Relaxed structures: ZnSe

A uniaxial stress strained ZnSe along [1-100]. Positive strain is tensile. The atoms and the rest of the lattice relaxed, so that the only stress is the imposed one.

ZnSe (P63mc), +1% uniaxial strain along [1-100], relaxed in r2SCAN (VASP):
{"group": "Cmc2_1", "cell": {"a": 3.982, "b": 6.994, "c": 6.561}, "sites": [["Se", "4a", 0, 0.3352, 0.1202], ["Zn", "4a", 0, 0.3332, 0.4948]]}

ZnSe (P63mc), +1% uniaxial strain along [1-100], relaxed in PBEsol (Quantum ESPRESSO):
{"group": "Cmc2_1", "cell": {"a": 3.957, "b": 6.95, "c": 6.516}, "sites": [["Se", "4a", 0, 0.3354, 0.1201], ["Zn", "4a", 0, 0.333, 0.4949]]}

ZnSe (P63mc), +2% uniaxial strain along [1-100], relaxed in r2SCAN (VASP):
{"group": "Cmc2_1", "cell": {"a": 3.968, "b": 7.063, "c": 6.548}, "sites": [["Se", "4a", 0, 0.3374, 0.1198], ["Zn", "4a", 0, 0.3324, 0.4952]]}

ZnSe (P63mc), +2% uniaxial strain along [1-100], relaxed in PBEsol (Quantum ESPRESSO):
{"group": "Cmc2_1", "cell": {"a": 3.942, "b": 7.019, "c": 6.503}, "sites": [["Se", "4a", 0, 0.3374, 0.1196], ["Zn", "4a", 0, 0.3327, 0.4954]]}

ZnSe (P63mc), +3% uniaxial strain along [1-100], relaxed in r2SCAN (VASP):
{"group": "Cmc2_1", "cell": {"a": 3.955, "b": 7.132, "c": 6.534}, "sites": [["Se", "4a", 0, 0.3397, 0.1193], ["Zn", "4a", 0, 0.3312, 0.4957]]}

ZnSe (P63mc), +3% uniaxial strain along [1-100], other dimensions held, relaxed in r2SCAN (VASP):
{"group": "Cmc2_1", "cell": {"a": 3.998, "b": 7.132, "c": 6.573}, "sites": [["Se", "4a", 0, 0.3385, 0.1195], ["Zn", "4a", 0, 0.331, 0.4955]]}
